Relaxed structures: ZrSn2S2Se4

A uniaxial stress strained ZrSn2S2Se4 along [0001]. Positive strain is tensile. The atoms and the rest of the lattice relaxed, so that the only stress is the imposed one.

ZrSn2S2Se4 (P3m1), relaxed in rVV10 (our DFT code):
{"group": "P3m1", "cell": {"a": 3.839, "c": 18.11}, "sites": [["S", "1b", "1/3", "2/3", 0.0846], ["S", "1b", "1/3", "2/3", 0.7491], ["Se", "1b", "1/3", "2/3", 0.4207], ["Se", "1c", "2/3", "1/3", 0.2401], ["Se", "1c", "2/3", "1/3", 0.5844], ["Se", "1c", "2/3", "1/3", 0.9135], ["Sn", "1a", 0, 0, 0.0033], ["Sn", "1a", 0, 0, 0.3303], ["Zr", "1a", 0, 0, 0.6739]]}

ZrSn2S2Se4 (P3m1), relaxed in LDA (GPAW):
{"group": "P3m1", "cell": {"a": 3.715, "c": 17.514}, "sites": [["S", "1b", "1/3", "2/3", 0.0859], ["S", "1b", "1/3", "2/3", 0.7506], ["Se", "1b", "1/3", "2/3", 0.4222], ["Se", "1c", "2/3", "1/3", 0.2397], ["Se", "1c", "2/3", "1/3", 0.5818], ["Se", "1c", "2/3", "1/3", 0.9126], ["Sn", "1a", 0, 0, 0.0033], ["Sn", "1a", 0, 0, 0.3309], ["Zr", "1a", 0, 0, 0.673]]}

ZrSn2S2Se4 (P3m1), relaxed in HSE06+D3(BJ) (our DFT code):
{"group": "P3m1", "cell": {"a": 3.718, "c": 17.632}, "sites": [["S", "1b", "1/3", "2/3", 0.0828], ["S", "1b", "1/3", "2/3", 0.7514], ["Se", "1b", "1/3", "2/3", 0.4217], ["Se", "1c", "2/3", "1/3", 0.2421], ["Se", "1c", "2/3", "1/3", 0.5825], ["Se", "1c", "2/3", "1/3", 0.9126], ["Sn", "1a", 0, 0, 0.0019], ["Sn", "1a", 0, 0, 0.3318], ["Zr", "1a", 0, 0, 0.6733]]}

ZrSn2S2Se4 (P3m1), -2.4% uniaxial strain along [0001], relaxed in r2SCAN+D3(BJ) (our DFT code):
{"group": "P3m1", "cell": {"a": 3.773, "c": 17.885}, "sites": [["S", "1b", "1/3", "2/3", 0.082], ["S", "1b", "1/3", "2/3", 0.7499], ["Se", "1b", "1/3", "2/3", 0.4197], ["Se", "1c", "2/3", "1/3", 0.2426], ["Se", "1c", "2/3", "1/3", 0.5847], ["Se", "1c", "2/3", "1/3", 0.9141], ["Sn", "1a", 0, 0, 0.0022], ["Sn", "1a", 0, 0, 0.3311], ["Zr", "1a", 0, 0, 0.6737]]}

ZrSn2S2Se4 (P3m1), -2.4% uniaxial strain along [0001], relaxed in rVV10 (our DFT code):
{"group": "P3m1", "cell": {"a": 3.852, "c": 17.676}, "sites": [["S", "1b", "1/3", "2/3", 0.0867], ["S", "1b", "1/3", "2/3", 0.7506], ["Se", "1b", "1/3", "2/3", 0.4217], ["Se", "1c", "2/3", "1/3", 0.2378], ["Se", "1c", "2/3", "1/3", 0.583], ["Se", "1c", "2/3", "1/3", 0.9126], ["Sn", "1a", 0, 0, 0.0039], ["Sn", "1a", 0, 0, 0.3296], ["Zr", "1a", 0, 0, 0.6742]]}

ZrSn2S2Se4 (P3m1), -2.4% uniaxial strain along [0001], relaxed in LDA (GPAW):
{"group": "P3m1", "cell": {"a": 3.726, "c": 17.093}, "sites": [["S", "1b", "1/3", "2/3", 0.0883], ["S", "1b", "1/3", "2/3", 0.7522], ["Se", "1b", "1/3", "2/3", 0.423], ["Se", "1c", "2/3", "1/3", 0.2369], ["Se", "1c", "2/3", "1/3", 0.5803], ["Se", "1c", "2/3", "1/3", 0.9118], ["Sn", "1a", 0, 0, 0.0041], ["Sn", "1a", 0, 0, 0.3299], ["Zr", "1a", 0, 0, 0.6734]]}

ZrSn2S2Se4 (P3m1), -2.4% uniaxial strain along [0001], relaxed in HSE06+D3(BJ) (our DFT code):
{"group": "P3m1", "cell": {"a": 3.728, "c": 17.209}, "sites": [["S", "1b", "1/3", "2/3", 0.085], ["S", "1b", "1/3", "2/3", 0.7529], ["Se", "1b", "1/3", "2/3", 0.4225], ["Se", "1c", "2/3", "1/3", 0.2396], ["Se", "1c", "2/3", "1/3", 0.581], ["Se", "1c", "2/3", "1/3", 0.9118], ["Sn", "1a", 0, 0, 0.0027], ["Sn", "1a", 0, 0, 0.331], ["Zr", "1a", 0, 0, 0.6735]]}

ZrSn2S2Se4 (P3m1), -1.2% uniaxial strain along [0001], relaxed in r2SCAN+D3(BJ) (our DFT code):
{"group": "P3m1", "cell": {"a": 3.769, "c": 18.105}, "sites": [["S", "1b", "1/3", "2/3", 0.081], ["S", "1b", "1/3", "2/3", 0.7491], ["Se", "1b", "1/3", "2/3", 0.4191], ["Se", "1c", "2/3", "1/3", 0.2437], ["Se", "1c", "2/3", "1/3", 0.5854], ["Se", "1c", "2/3", "1/3", 0.9147], ["Sn", "1a", 0, 0, 0.002], ["Sn", "1a", 0, 0, 0.3313], ["Zr", "1a", 0, 0, 0.6736]]}

ZrSn2S2Se4 (P3m1), -1.2% uniaxial strain along [0001], relaxed in rVV10 (our DFT code):
{"group": "P3m1", "cell": {"a": 3.845, "c": 17.893}, "sites": [["S", "1b", "1/3", "2/3", 0.0856], ["S", "1b", "1/3", "2/3", 0.7499], ["Se", "1b", "1/3", "2/3", 0.4212], ["Se", "1c", "2/3", "1/3", 0.2389], ["Se", "1c", "2/3", "1/3", 0.5837], ["Se", "1c", "2/3", "1/3", 0.913], ["Sn", "1a", 0, 0, 0.0036], ["Sn", "1a", 0, 0, 0.33], ["Zr", "1a", 0, 0, 0.6741]]}

ZrSn2S2Se4 (P3m1), -1.2% uniaxial strain along [0001], relaxed in LDA (GPAW):
{"group": "P3m1", "cell": {"a": 3.72, "c": 17.303}, "sites": [["S", "1b", "1/3", "2/3", 0.0871], ["S", "1b", "1/3", "2/3", 0.7515], ["Se", "1b", "1/3", "2/3", 0.4226], ["Se", "1c", "2/3", "1/3", 0.2383], ["Se", "1c", "2/3", "1/3", 0.5811], ["Se", "1c", "2/3", "1/3", 0.9121], ["Sn", "1a", 0, 0, 0.0037], ["Sn", "1a", 0, 0, 0.3304], ["Zr", "1a", 0, 0, 0.6733]]}

ZrSn2S2Se4 (P3m1), -1.2% uniaxial strain along [0001], relaxed in HSE06+D3(BJ) (our DFT code):
{"group": "P3m1", "cell": {"a": 3.723, "c": 17.421}, "sites": [["S", "1b", "1/3", "2/3", 0.0838], ["S", "1b", "1/3", "2/3", 0.7523], ["Se", "1b", "1/3", "2/3", 0.422], ["Se", "1c", "2/3", "1/3", 0.2408], ["Se", "1c", "2/3", "1/3", 0.5818], ["Se", "1c", "2/3", "1/3", 0.9122], ["Sn", "1a", 0, 0, 0.0023], ["Sn", "1a", 0, 0, 0.3313], ["Zr", "1a", 0, 0, 0.6735]]}

ZrSn2S2Se4 (P3m1), +1.2% uniaxial strain along [0001], relaxed in r2SCAN+D3(BJ) (our DFT code):
{"group": "P3m1", "cell": {"a": 3.763, "c": 18.544}, "sites": [["S", "1b", "1/3", "2/3", 0.079], ["S", "1b", "1/3", "2/3", 0.7475], ["Se", "1b", "1/3", "2/3", 0.4179], ["Se", "1c", "2/3", "1/3", 0.246], ["Se", "1c", "2/3", "1/3", 0.587], ["Se", "1c", "2/3", "1/3", 0.9159], ["Sn", "1a", 0, 0, 0.0014], ["Sn", "1a", 0, 0, 0.3319], ["Zr", "1a", 0, 0, 0.6734]]}

ZrSn2S2Se4 (P3m1), +1.2% uniaxial strain along [0001], relaxed in rVV10 (our DFT code):
{"group": "P3m1", "cell": {"a": 3.834, "c": 18.327}, "sites": [["S", "1b", "1/3", "2/3", 0.0835], ["S", "1b", "1/3", "2/3", 0.7484], ["Se", "1b", "1/3", "2/3", 0.4202], ["Se", "1c", "2/3", "1/3", 0.2412], ["Se", "1c", "2/3", "1/3", 0.5851], ["Se", "1c", "2/3", "1/3", 0.9141], ["Sn", "1a", 0, 0, 0.003], ["Sn", "1a", 0, 0, 0.3306], ["Zr", "1a", 0, 0, 0.6738]]}

ZrSn2S2Se4 (P3m1), +1.2% uniaxial strain along [0001], relaxed in LDA (GPAW):
{"group": "P3m1", "cell": {"a": 3.71, "c": 17.724}, "sites": [["S", "1b", "1/3", "2/3", 0.0847], ["S", "1b", "1/3", "2/3", 0.7497], ["Se", "1b", "1/3", "2/3", 0.4218], ["Se", "1c", "2/3", "1/3", 0.2411], ["Se", "1c", "2/3", "1/3", 0.5825], ["Se", "1c", "2/3", "1/3", 0.9131], ["Sn", "1a", 0, 0, 0.0029], ["Sn", "1a", 0, 0, 0.3314], ["Zr", "1a", 0, 0, 0.6729]]}

ZrSn2S2Se4 (P3m1), +1.2% uniaxial strain along [0001], relaxed in HSE06+D3(BJ) (our DFT code):
{"group": "P3m1", "cell": {"a": 3.715, "c": 17.844}, "sites": [["S", "1b", "1/3", "2/3", 0.0819], ["S", "1b", "1/3", "2/3", 0.7505], ["Se", "1b", "1/3", "2/3", 0.4211], ["Se", "1c", "2/3", "1/3", 0.2432], ["Se", "1c", "2/3", "1/3", 0.5831], ["Se", "1c", "2/3", "1/3", 0.9133], ["Sn", "1a", 0, 0, 0.0018], ["Sn", "1a", 0, 0, 0.3321], ["Zr", "1a", 0, 0, 0.6731]]}

ZrSn2S2Se4 (P3m1), +2.4% uniaxial strain along [0001], relaxed in r2SCAN+D3(BJ) (our DFT code):
{"group": "P3m1", "cell": {"a": 3.76, "c": 18.764}, "sites": [["S", "1b", "1/3", "2/3", 0.078], ["S", "1b", "1/3", "2/3", 0.7467], ["Se", "1b", "1/3", "2/3", 0.4173], ["Se", "1c", "2/3", "1/3", 0.2471], ["Se", "1c", "2/3", "1/3", 0.5877], ["Se", "1c", "2/3", "1/3", 0.9166], ["Sn", "1a", 0, 0, 0.0013], ["Sn", "1a", 0, 0, 0.3321], ["Zr", "1a", 0, 0, 0.6733]]}

ZrSn2S2Se4 (P3m1), +2.4% uniaxial strain along [0001], relaxed in rVV10 (our DFT code):
{"group": "P3m1", "cell": {"a": 3.83, "c": 18.545}, "sites": [["S", "1b", "1/3", "2/3", 0.0825], ["S", "1b", "1/3", "2/3", 0.7476], ["Se", "1b", "1/3", "2/3", 0.4196], ["Se", "1c", "2/3", "1/3", 0.2424], ["Se", "1c", "2/3", "1/3", 0.5858], ["Se", "1c", "2/3", "1/3", 0.9147], ["Sn", "1a", 0, 0, 0.0028], ["Sn", "1a", 0, 0, 0.3309], ["Zr", "1a", 0, 0, 0.6737]]}

ZrSn2S2Se4 (P3m1), +2.4% uniaxial strain along [0001], relaxed in LDA (GPAW):
{"group": "P3m1", "cell": {"a": 3.707, "c": 17.934}, "sites": [["S", "1b", "1/3", "2/3", 0.0834], ["S", "1b", "1/3", "2/3", 0.7487], ["Se", "1b", "1/3", "2/3", 0.4214], ["Se", "1c", "2/3", "1/3", 0.2425], ["Se", "1c", "2/3", "1/3", 0.5832], ["Se", "1c", "2/3", "1/3", 0.9136], ["Sn", "1a", 0, 0, 0.0025], ["Sn", "1a", 0, 0, 0.3319], ["Zr", "1a", 0, 0, 0.6727]]}

ZrSn2S2Se4 (P3m1), +2.4% uniaxial strain along [0001], relaxed in HSE06+D3(BJ) (our DFT code):
{"group": "P3m1", "cell": {"a": 3.712, "c": 18.055}, "sites": [["S", "1b", "1/3", "2/3", 0.0807], ["S", "1b", "1/3", "2/3", 0.7497], ["Se", "1b", "1/3", "2/3", 0.4207], ["Se", "1c", "2/3", "1/3", 0.2444], ["Se", "1c", "2/3", "1/3", 0.5839], ["Se", "1c", "2/3", "1/3", 0.9136], ["Sn", "1a", 0, 0, 0.0014], ["Sn", "1a", 0, 0, 0.3325], ["Zr", "1a", 0, 0, 0.6731]]}

ZrSn2S2Se4 (P3m1), +2.4% uniaxial strain along [0001], other dimensions held, relaxed in r2SCAN+D3(BJ) (our DFT code):
{"group": "P3m1", "cell": {"a": 3.765, "c": 18.764}, "sites": [["S", "1b", "1/3", "2/3", 0.0778], ["S", "1b", "1/3", "2/3", 0.7466], ["Se", "1b", "1/3", "2/3", 0.4173], ["Se", "1c", "2/3", "1/3", 0.2473], ["Se", "1c", "2/3", "1/3", 0.5879], ["Se", "1c", "2/3", "1/3", 0.9166], ["Sn", "1a", 0, 0, 0.0012], ["Sn", "1a", 0, 0, 0.3322], ["Zr", "1a", 0, 0, 0.6733]]}

ZrSn2S2Se4 (P3m1), +2.4% uniaxial strain along [0001], other dimensions held, relaxed in rVV10 (our DFT code):
{"group": "P3m1", "cell": {"a": 3.839, "c": 18.545}, "sites": [["S", "1b", "1/3", "2/3", 0.0824], ["S", "1b", "1/3", "2/3", 0.7474], ["Se", "1b", "1/3", "2/3", 0.4195], ["Se", "1c", "2/3", "1/3", 0.2425], ["Se", "1c", "2/3", "1/3", 0.586], ["Se", "1c", "2/3", "1/3", 0.9149], ["Sn", "1a", 0, 0, 0.0029], ["Sn", "1a", 0, 0, 0.3308], ["Zr", "1a", 0, 0, 0.6737]]}

ZrSn2S2Se4 (P3m1), +2.4% uniaxial strain along [0001], other dimensions held, relaxed in LDA (GPAW):
{"group": "P3m1", "cell": {"a": 3.715, "c": 17.934}, "sites": [["S", "1b", "1/3", "2/3", 0.0835], ["S", "1b", "1/3", "2/3", 0.7485], ["Se", "1b", "1/3", "2/3", 0.4212], ["Se", "1c", "2/3", "1/3", 0.2425], ["Se", "1c", "2/3", "1/3", 0.5833], ["Se", "1c", "2/3", "1/3", 0.9139], ["Sn", "1a", 0, 0, 0.0027], ["Sn", "1a", 0, 0, 0.3318], ["Zr", "1a", 0, 0, 0.6726]]}

ZrSn2S2Se4 (P3m1), +2.4% uniaxial strain along [0001], other dimensions held, relaxed in HSE06+D3(BJ) (our DFT code):
{"group": "P3m1", "cell": {"a": 3.718, "c": 18.055}, "sites": [["S", "1b", "1/3", "2/3", 0.0806], ["S", "1b", "1/3", "2/3", 0.7496], ["Se", "1b", "1/3", "2/3", 0.4205], ["Se", "1c", "2/3", "1/3", 0.2445], ["Se", "1c", "2/3", "1/3", 0.5841], ["Se", "1c", "2/3", "1/3", 0.9138], ["Sn", "1a", 0, 0, 0.0014], ["Sn", "1a", 0, 0, 0.3324], ["Zr", "1a", 0, 0, 0.6731]]}
